Relaxed structures: Pt2Co2SiGe

The amount of Ni in Pt2Co2SiGe was varied, by putting it in place of one Co atom in cells of 48, 24 and 12 atoms. In each cell the atoms and the lattice relaxed.

Pt2Co2SiGe (P4mm), spin-polarized, relaxed in LDA (VASP):
{"group": "P4mm", "cell": {"a": 3.566, "c": 5.976}, "sites": [["Co", "2c", 0, 0.5, 0.001], ["Ge", "1a", 0, 0, 0.2458], ["Pt", "1a", 0, 0, 0.6544], ["Pt", "1b", 0.5, 0.5, 0.3807], ["Si", "1b", 0.5, 0.5, 0.7735]]}

Ni substituting for Co in Pt2Co2SiGe (P4mm), 6.25% Ni, spin-polarized, relaxed in r2SCAN (our DFT code):
{"group": "Fmm2", "cell": {"a": 14.335, "b": 14.366, "c": 12.275}, "sites": [["Co", "4a", 0, 0, 0.377], ["Co", "8b", 0.25, 0.25, 0.3723], ["Co", "8c", 0, 0.2463, 0.3722], ["Co", "8d", 0.2464, 0, 0.3759], ["Co", "16e", 0.1249, 0.1266, 0.875], ["Co", "16e", 0.1253, 0.1307, 0.3735], ["Ge", "8c", 0, 0.1207, 0.5039], ["Ge", "8c", 0, 0.1264, 0.9997], ["Ge", "16e", 0.2467, 0.1218, 0.0018], ["Ni", "4a", 0, 0, 0.8767], ["Pt", "8c", 0, 0.1225, 0.7037], ["Pt", "8c", 0, 0.1253, 0.2021], ["Pt", "8d", 0.1219, 0, 0.0692], ["Pt", "8d", 0.1268, 0, 0.5711], ["Pt", "16e", 0.1257, 0.248, 0.5633], ["Pt", "16e", 0.2484, 0.1248, 0.203], ["Si", "8d", 0.1233, 0, 0.2615], ["Si", "8d", 0.1277, 0, 0.7636], ["Si", "16e", 0.1243, 0.2458, 0.7538]]}

Ni substituting for Co in Pt2Co2SiGe (P4mm), 6.25% Ni, spin-polarized, relaxed in PBEsol (our DFT code):
{"group": "Fmm2", "cell": {"a": 14.318, "b": 14.333, "c": 12.063}, "sites": [["Co", "4a", 0, 0, 0.3745], ["Co", "8b", 0.25, 0.25, 0.3746], ["Co", "8c", 0, 0.2495, 0.375], ["Co", "8d", 0.2499, 0, 0.875], ["Co", "16e", 0.1242, 0.1245, 0.8746], ["Co", "16e", 0.1251, 0.125, 0.3747], ["Ge", "8d", 0.1254, 0, 0.2515], ["Ge", "8d", 0.1262, 0, 0.7505], ["Ge", "16e", 0.1246, 0.2496, 0.7516], ["Ni", "4a", 0, 0, 0.8749], ["Pt", "8c", 0, 0.1245, 0.6838], ["Pt", "8c", 0, 0.1248, 0.1849], ["Pt", "8d", 0.1243, 0, 0.0484], ["Pt", "8d", 0.1251, 0, 0.5474], ["Pt", "16e", 0.1254, 0.2498, 0.5478], ["Pt", "16e", 0.2497, 0.1256, 0.184], ["Si", "8c", 0, 0.1249, 0.4888], ["Si", "8c", 0, 0.1266, 0.9901], ["Si", "16e", 0.2495, 0.1248, 0.9886]]}

Ni substituting for Co in Pt2Co2SiGe (P4mm), 12.5% Ni, spin-polarized, relaxed in r2SCAN (our DFT code):
{"group": "Imm2", "cell": {"a": 7.184, "b": 7.185, "c": 12.223}, "sites": [["Co", "2a", 0, 0, 0.2543], ["Co", "2a", 0, 0, 0.7494], ["Co", "2b", 0, 0.5, 0.253], ["Co", "8e", 0.2442, 0.2511, 0.2499], ["Ge", "4c", 0.245, 0, 0.6232], ["Ge", "4c", 0.2472, 0, 0.124], ["Ni", "2b", 0, 0.5, 0.7486], ["Pt", "4c", 0.2462, 0.5, 0.9218], ["Pt", "4c", 0.2491, 0, 0.9219], ["Pt", "4d", 0, 0.2518, 0.0571], ["Pt", "4d", 0, 0.2542, 0.5604], ["Si", "4d", 0, 0.2475, 0.8637], ["Si", "4d", 0, 0.2475, 0.369]]}

Ni substituting for Co in Pt2Co2SiGe (P4mm), 12.5% Ni, spin-polarized, relaxed in PBEsol (our DFT code):
{"group": "Imm2", "cell": {"a": 7.16, "b": 7.173, "c": 12.054}, "sites": [["Co", "2a", 0, 0, 0.7491], ["Co", "2b", 0, 0.5, 0.2507], ["Co", "2b", 0, 0.5, 0.7496], ["Co", "8e", 0.2484, 0.2488, 0.2496], ["Ge", "4c", 0.2476, 0.5, 0.127], ["Ge", "4c", 0.248, 0.5, 0.6256], ["Ni", "2a", 0, 0, 0.25], ["Pt", "4c", 0.2486, 0, 0.9223], ["Pt", "4c", 0.2488, 0, 0.4234], ["Pt", "4d", 0, 0.2482, 0.0582], ["Pt", "4d", 0, 0.2484, 0.5601], ["Si", "4d", 0, 0.251, 0.8628], ["Si", "4d", 0, 0.2524, 0.3651]]}

Ni substituting for Co in Pt2Co2SiGe (P4mm), 25% Ni, spin-polarized, relaxed in r2SCAN (our DFT code):
12
Lattice="-3.5899 -3.6026 0 -3.5899 3.6026 0 0 -3.6026 -6.0507" pbc="T T T"
Co -1.795 -3.603 -6.036
Si -5.385 -1.777 -4.671
Si -1.795 -1.826 -4.671
Pt -3.617 -3.603 -3.957
Pt -3.563 0 -3.957
Pt -5.385 -1.777 -2.319
Pt -1.795 -1.825 -2.319
Ge -3.626 -3.603 -1.497
Ge -3.554 0 -1.497
Co -3.59 -1.801 -0.003
Ni -5.385 0 -0.01
Co -3.59 1.801 -0.003

Ni substituting for Co in Pt2Co2SiGe (P4mm), 25% Ni, spin-polarized, relaxed in PBEsol (our DFT code):
12
Lattice="-3.5713 -3.5857 0 -3.5713 3.5857 0 0 -3.5857 -6.0461" pbc="T T T"
Co -1.786 -3.586 -6.035
Si -5.357 -1.769 -4.662
Si -1.786 -1.817 -4.662
Pt -3.597 -3.586 -3.954
Pt -3.546 0 -3.954
Pt -5.357 -1.769 -2.31
Pt -1.786 -1.817 -2.31
Ge -3.605 -3.586 -1.501
Ge -3.537 0 -1.501
Co -3.571 -1.793 -0.007
Ni -5.357 0 -0.011
Co -3.571 1.793 -0.007

Ni substituting for Co in Pt2Co2SiGe (P4mm), 25% Ni, spin-polarized, relaxed in LDA (VASP):
12
Lattice="-3.5525 -3.5657 0 -3.5525 3.5657 0 0 -3.5657 -6.0044" pbc="T T T"
Co -1.776 -3.566 -5.997
Si -5.329 -1.759 -4.637
Si -1.776 -1.806 -4.637
Pt -3.578 -3.566 -3.926
Pt -3.527 0 -3.926
Pt -5.329 -1.759 -2.29
Pt -1.776 -1.807 -2.29
Ge -3.586 -3.566 -1.483
Ge -3.519 0 -1.483
Co -3.552 -1.783 -0.009
Ni -5.329 0 -0.013
Co -3.552 1.783 -0.009
